Relaxed structures: Fe2PdMn6

In Fe2PdMn6, a fraction x of the Mn atoms was replaced by Co. Every composition used one cell of 9 atoms with 6 of these sites, and the atoms and the lattice relaxed.

Fe2PdMn6 (C2/m), spin-polarized, not the ground state, relaxed in r2SCAN (doubtful):
{"group": "C2/m", "cell": {"a": 8.564, "b": 3.75, "c": 8.102, "beta": 107.14}, "sites": [["Fe", "4i", 0.1725, 0.5, 0.2276], ["Mn", "4i", 0.0086, 0, 0.3359], ["Mn", "4i", 0.1665, 0.5, 0.8853], ["Mn", "4i", 0.1677, 0.5, 0.5581], ["Pd", "2a", 0, 0, 0]]}

Fe2PdMn2Co4 (C2/m), spin-polarized, relaxed in PBEsol (doubtful):
{"group": "C2/m", "cell": {"a": 7.845, "b": 3.529, "c": 7.464, "beta": 108.15}, "sites": [["Co", "4i", 0.1639, 0.5, 0.8779], ["Co", "4i", 0.1645, 0.5, 0.5551], ["Fe", "4i", 0.1762, 0.5, 0.2313], ["Mn", "4i", 0.0009, 0, 0.3451], ["Pd", "2a", 0, 0, 0]]}
